Relaxed structures: NbW2Ge3Si3

Biaxial strain was applied to NbW2Ge3Si3 in the (100) plane. Positive strain is tensile. The atoms and the rest of the lattice relaxed, so that the only stress is the imposed one.

NbW2Ge3Si3 (I4mm), -2% biaxial strain in the (100) plane, relaxed in r2SCAN (VASP):
{"group": "Imm2", "cell": {"a": 3.219, "b": 3.337, "c": 23.865}, "sites": [["Ge", "2b", 0, 0.5, 0.2236], ["Ge", "2b", 0, 0.5, 0.4437], ["Ge", "2b", 0, 0.5, 0.5549], ["Nb", "2b", 0, 0.5, 0.6666], ["Si", "2b", 0, 0.5, 0.111], ["Si", "2b", 0, 0.5, 0.7808], ["Si", "2b", 0, 0.5, 0.8869], ["W", "2b", 0, 0.5, 0.3344], ["W", "2b", 0, 0.5, 0.9982]]}

NbW2Ge3Si3 (I4mm), -2% biaxial strain in the (100) plane, relaxed in PBEsol (VASP):
{"group": "Imm2", "cell": {"a": 3.204, "b": 3.324, "c": 23.863}, "sites": [["Ge", "2b", 0, 0.5, 0.2234], ["Ge", "2b", 0, 0.5, 0.4437], ["Ge", "2b", 0, 0.5, 0.5551], ["Nb", "2b", 0, 0.5, 0.6666], ["Si", "2b", 0, 0.5, 0.1112], ["Si", "2b", 0, 0.5, 0.7804], ["Si", "2b", 0, 0.5, 0.887], ["W", "2b", 0, 0.5, 0.3343], ["W", "2b", 0, 0.5, 0.9983]]}

NbW2Ge3Si3 (I4mm), -1% biaxial strain in the (100) plane, relaxed in r2SCAN (VASP):
{"group": "Imm2", "cell": {"a": 3.252, "b": 3.312, "c": 24.108}, "sites": [["Ge", "2b", 0, 0.5, 0.2236], ["Ge", "2b", 0, 0.5, 0.4438], ["Ge", "2b", 0, 0.5, 0.5547], ["Nb", "2b", 0, 0.5, 0.6665], ["Si", "2b", 0, 0.5, 0.1111], ["Si", "2b", 0, 0.5, 0.781], ["Si", "2b", 0, 0.5, 0.8867], ["W", "2b", 0, 0.5, 0.3345], ["W", "2b", 0, 0.5, 0.9981]]}

NbW2Ge3Si3 (I4mm), -1% biaxial strain in the (100) plane, relaxed in PBEsol (VASP):
{"group": "Imm2", "cell": {"a": 3.237, "b": 3.298, "c": 24.107}, "sites": [["Ge", "2a", 0, 0, 0.2235], ["Ge", "2a", 0, 0, 0.4437], ["Ge", "2a", 0, 0, 0.555], ["Nb", "2a", 0, 0, 0.6665], ["Si", "2a", 0, 0, 0.1112], ["Si", "2a", 0, 0, 0.7806], ["Si", "2a", 0, 0, 0.8868], ["W", "2a", 0, 0, 0.3344], ["W", "2a", 0, 0, 0.9982]]}

NbW2Ge3Si3 (I4mm), +1% biaxial strain in the (100) plane, relaxed in r2SCAN (VASP):
{"group": "Imm2", "cell": {"a": 3.258, "b": 3.318, "c": 24.595}, "sites": [["Ge", "2b", 0, 0.5, 0.4456], ["Ge", "2b", 0, 0.5, 0.5562], ["Ge", "2b", 0, 0.5, 0.7762], ["Nb", "2b", 0, 0.5, 0.3337], ["Si", "2b", 0, 0.5, 0.1136], ["Si", "2b", 0, 0.5, 0.2184], ["Si", "2b", 0, 0.5, 0.8888], ["W", "2b", 0, 0.5, 0.0021], ["W", "2b", 0, 0.5, 0.6654]]}

NbW2Ge3Si3 (I4mm), +1% biaxial strain in the (100) plane, relaxed in PBEsol (VASP):
{"group": "Imm2", "cell": {"a": 3.242, "b": 3.302, "c": 24.594}, "sites": [["Ge", "2a", 0, 0, 0.4453], ["Ge", "2a", 0, 0, 0.5562], ["Ge", "2a", 0, 0, 0.7763], ["Nb", "2a", 0, 0, 0.3337], ["Si", "2a", 0, 0, 0.1134], ["Si", "2a", 0, 0, 0.2189], ["Si", "2a", 0, 0, 0.8886], ["W", "2a", 0, 0, 0.002], ["W", "2a", 0, 0, 0.6655]]}

NbW2Ge3Si3 (I4mm), +2% biaxial strain in the (100) plane, relaxed in r2SCAN (VASP):
{"group": "Imm2", "cell": {"a": 3.235, "b": 3.351, "c": 24.839}, "sites": [["Ge", "2b", 0, 0.5, 0.4458], ["Ge", "2b", 0, 0.5, 0.5561], ["Ge", "2b", 0, 0.5, 0.7762], ["Nb", "2b", 0, 0.5, 0.3338], ["Si", "2b", 0, 0.5, 0.1137], ["Si", "2b", 0, 0.5, 0.2181], ["Si", "2b", 0, 0.5, 0.8887], ["W", "2b", 0, 0.5, 0.0022], ["W", "2b", 0, 0.5, 0.6654]]}

NbW2Ge3Si3 (I4mm), +2% biaxial strain in the (100) plane, relaxed in PBEsol (VASP):
{"group": "Imm2", "cell": {"a": 3.219, "b": 3.335, "c": 24.837}, "sites": [["Ge", "2a", 0, 0, 0.4455], ["Ge", "2a", 0, 0, 0.5561], ["Ge", "2a", 0, 0, 0.7763], ["Nb", "2a", 0, 0, 0.3337], ["Si", "2a", 0, 0, 0.1136], ["Si", "2a", 0, 0, 0.2186], ["Si", "2a", 0, 0, 0.8885], ["W", "2a", 0, 0, 0.0021], ["W", "2a", 0, 0, 0.6654]]}

NbW2Ge3Si3 (I4mm), +2% biaxial strain in the (100) plane, other dimensions held, relaxed in r2SCAN (VASP):
{"group": "Imm2", "cell": {"a": 3.285, "b": 3.351, "c": 24.839}, "sites": [["Ge", "2a", 0, 0, 0.4459], ["Ge", "2a", 0, 0, 0.556], ["Ge", "2a", 0, 0, 0.7763], ["Nb", "2a", 0, 0, 0.3338], ["Si", "2a", 0, 0, 0.1138], ["Si", "2a", 0, 0, 0.218], ["Si", "2a", 0, 0, 0.8885], ["W", "2a", 0, 0, 0.0023], ["W", "2a", 0, 0, 0.6654]]}

NbW2Ge3Si3 (I4mm), +2% biaxial strain in the (100) plane, other dimensions held, relaxed in PBEsol (VASP):
{"group": "Imm2", "cell": {"a": 3.27, "b": 3.335, "c": 24.837}, "sites": [["Ge", "2a", 0, 0, 0.4456], ["Ge", "2a", 0, 0, 0.5561], ["Ge", "2a", 0, 0, 0.7764], ["Nb", "2a", 0, 0, 0.3337], ["Si", "2a", 0, 0, 0.1136], ["Si", "2a", 0, 0, 0.2185], ["Si", "2a", 0, 0, 0.8884], ["W", "2a", 0, 0, 0.0022], ["W", "2a", 0, 0, 0.6654]]}
